Crystal record: Ca2ScVO6 (I4/m)

Ca2ScVO6 was built from Sr2ScVO6 (I4/m; itself made from SrTiO3 by substitution) by replacing Sr by Ca.

Our DFT code relaxed the cell in PBE, with our DFT code's soft PAW datasets, plane waves to 420 eV, Gaussian smearing of 0.02 eV. That geometry also served for the hybrid HSE06 (our DFT code) and LAK (VASP). A copy was also relaxed with the machine-learned potential CHGNet 0.3.0.

Computing times, on virtual CPUs of a shared Intel Xeon (Granite Rapids) server
Method | k-points | One run
PBE (our DFT code) | 7×7×7 | 18 s on 1 CPU
LAK (VASP) | 7×7×7 | not given
HSE06 (our DFT code) | 4×4×4 | 71 s on 2 CPUs
CHGNet 0.3.0 | n/a | under 1 s on 1 CPU
One run is the wall time to compute the 10-atom cell from scratch, at fixed geometry with those k-points, plus any analysis of its bands, orbitals and charges, which differs between methods.

A machine-learned potential finds that this structure, once disturbed, distorts and gains at least 13 meV per atom.

The crystal is tetragonal (I4/m). Its primitive cell in extended XYZ format, in Å:
10
Lattice="-2.7221 2.7221 -3.9471 2.7221 -2.7221 -3.9471 -2.7221 -2.7221 3.9471" pbc="T T T"
O -3.809 -0.943 0
O -1.779 -1.087 -3.947
O -0.943 -1.635 0
O 1.087 -1.779 -3.947
O 0 0 -1.884
O 0 0 -6.01
Sc 0 0 -3.947
V 0 0 0
Ca -2.722 0 -1.974
Ca 0 -2.722 -1.974

Ca has 8 O at 2.44 to 2.72 Å; Sc has 6 O at 2.06 to 2.08 Å; V has 6 O at 1.88 to 1.89 Å.

At 0 K, PBE finds it unstable, with imaginary vibration at the zone centre (down to 118i cm⁻¹).

Band gap (eV): PBE gives 1.60, HSE06 gives 2.92, LAK gives 1.98
Formation energy (eV/atom): PBE gives −2.929
Volume per atom (Å³): PBE gives 11.70, CHGNet 0.3.0 gives 11.84
Harmonic-mean electron mass (m_e): PBE gives 1.001, LAK gives 1.164